Relaxed structures: MoNi7

In MoNi7, one Mo atom in 4 was replaced by Ta or Pb. All runs used one cell of 32 atoms, in which the atoms and the lattice relaxed.

MoNi7 (Fm-3m), spin-polarized, relaxed in rVV10 (our DFT code):
{"group": "Fm-3m", "cell": {"a": 7.199}, "sites": [["Mo", "4a", 0, 0, 0], ["Ni", "4b", 0, 0, 0.5], ["Ni", "24d", 0, 0.25, 0.25]]}

MoNi7 (Fm-3m), spin-polarized, relaxed in r2SCAN+rVV10 (our DFT code):
{"group": "Fm-3m", "cell": {"a": 7.055}, "sites": [["Mo", "4a", 0, 0, 0], ["Ni", "4b", 0, 0, 0.5], ["Ni", "24d", 0, 0.25, 0.25]]}

MoNi7 (Fm-3m), spin-polarized, relaxed in HSE06 (our DFT code) (doubtful):
{"group": "Fm-3m", "cell": {"a": 7.187}, "sites": [["Mo", "4a", 0, 0, 0], ["Ni", "4b", 0, 0, 0.5], ["Ni", "24d", 0, 0.25, 0.25]]}

Ta substituting for Mo in MoNi7 (Fm-3m), 1 in 4, spin-polarized, relaxed in r2SCAN (our DFT code):
{"group": "Pm-3m", "cell": {"a": 7.089}, "sites": [["Mo", "3c", 0, 0.5, 0.5], ["Ni", "1b", 0.5, 0.5, 0.5], ["Ni", "3d", 0, 0, 0.5], ["Ni", "12i", 0, 0.2518, 0.2518], ["Ni", "12j", 0.2504, 0.2504, 0.5], ["Ta", "1a", 0, 0, 0]]}

Ta substituting for Mo in MoNi7 (Fm-3m), 1 in 4, spin-polarized, relaxed in PBEsol (Quantum ESPRESSO):
{"group": "Pm-3m", "cell": {"a": 7.064}, "sites": [["Mo", "3c", 0, 0.5, 0.5], ["Ni", "1b", 0.5, 0.5, 0.5], ["Ni", "3d", 0, 0, 0.5], ["Ni", "12i", 0, 0.252, 0.252], ["Ni", "12j", 0.2505, 0.2505, 0.5], ["Ta", "1a", 0, 0, 0]]}

Ta substituting for Mo in MoNi7 (Fm-3m), 1 in 4, spin-polarized, relaxed in rVV10 (our DFT code):
{"group": "Pm-3m", "cell": {"a": 7.21}, "sites": [["Mo", "3c", 0, 0.5, 0.5], ["Ni", "1b", 0.5, 0.5, 0.5], ["Ni", "3d", 0, 0, 0.5], ["Ni", "12i", 0, 0.2518, 0.2518], ["Ni", "12j", 0.2504, 0.2504, 0.5], ["Ta", "1a", 0, 0, 0]]}

Ta substituting for Mo in MoNi7 (Fm-3m), 1 in 4, spin-polarized, relaxed in r2SCAN+rVV10 (our DFT code):
{"group": "Pm-3m", "cell": {"a": 7.066}, "sites": [["Mo", "3c", 0, 0.5, 0.5], ["Ni", "1b", 0.5, 0.5, 0.5], ["Ni", "3d", 0, 0, 0.5], ["Ni", "12i", 0, 0.2518, 0.2518], ["Ni", "12j", 0.2504, 0.2504, 0.5], ["Ta", "1a", 0, 0, 0]]}

Ta substituting for Mo in MoNi7 (Fm-3m), 1 in 4, spin-polarized, relaxed in HSE06 (our DFT code) (doubtful):
{"group": "Pm-3m", "cell": {"a": 7.174}, "sites": [["Mo", "3c", 0, 0.5, 0.5], ["Ni", "1b", 0.5, 0.5, 0.5], ["Ni", "3d", 0, 0, 0.5], ["Ni", "12i", 0, 0.2487, 0.2487], ["Ni", "12j", 0.2486, 0.2486, 0.5], ["Ta", "1a", 0, 0, 0]]}

Pb substituting for Mo in MoNi7 (Fm-3m), 1 in 4, spin-polarized, relaxed in r2SCAN (our DFT code):
{"group": "Pm-3m", "cell": {"a": 7.127}, "sites": [["Mo", "3c", 0, 0.5, 0.5], ["Ni", "1b", 0.5, 0.5, 0.5], ["Ni", "3d", 0, 0, 0.5], ["Ni", "12i", 0, 0.2587, 0.2587], ["Ni", "12j", 0.2521, 0.2521, 0.5], ["Pb", "1a", 0, 0, 0]]}

Pb substituting for Mo in MoNi7 (Fm-3m), 1 in 4, spin-polarized, relaxed in PBEsol (Quantum ESPRESSO):
{"group": "Pm-3m", "cell": {"a": 7.098}, "sites": [["Mo", "3c", 0, 0.5, 0.5], ["Ni", "1b", 0.5, 0.5, 0.5], ["Ni", "3d", 0, 0, 0.5], ["Ni", "12i", 0, 0.2585, 0.2585], ["Ni", "12j", 0.252, 0.252, 0.5], ["Pb", "1a", 0, 0, 0]]}

Pb substituting for Mo in MoNi7 (Fm-3m), 1 in 4, spin-polarized, relaxed in rVV10 (our DFT code):
{"group": "Pm-3m", "cell": {"a": 7.25}, "sites": [["Mo", "3c", 0, 0.5, 0.5], ["Ni", "1b", 0.5, 0.5, 0.5], ["Ni", "3d", 0, 0, 0.5], ["Ni", "12i", 0, 0.259, 0.259], ["Ni", "12j", 0.2521, 0.2521, 0.5], ["Pb", "1a", 0, 0, 0]]}

Pb substituting for Mo in MoNi7 (Fm-3m), 1 in 4, spin-polarized, relaxed in r2SCAN+rVV10 (our DFT code):
{"group": "Pm-3m", "cell": {"a": 7.102}, "sites": [["Mo", "3c", 0, 0.5, 0.5], ["Ni", "1b", 0.5, 0.5, 0.5], ["Ni", "3d", 0, 0, 0.5], ["Ni", "12i", 0, 0.2584, 0.2584], ["Ni", "12j", 0.2521, 0.2521, 0.5], ["Pb", "1a", 0, 0, 0]]}

Pb substituting for Mo in MoNi7 (Fm-3m), 1 in 4, spin-polarized, relaxed in HSE06 (our DFT code) (doubtful):
{"group": "Pm-3m", "cell": {"a": 7.199}, "sites": [["Mo", "3c", 0, 0.5, 0.5], ["Ni", "1b", 0.5, 0.5, 0.5], ["Ni", "3d", 0, 0, 0.5], ["Ni", "12i", 0, 0.2568, 0.2568], ["Ni", "12j", 0.2514, 0.2514, 0.5], ["Pb", "1a", 0, 0, 0]]}
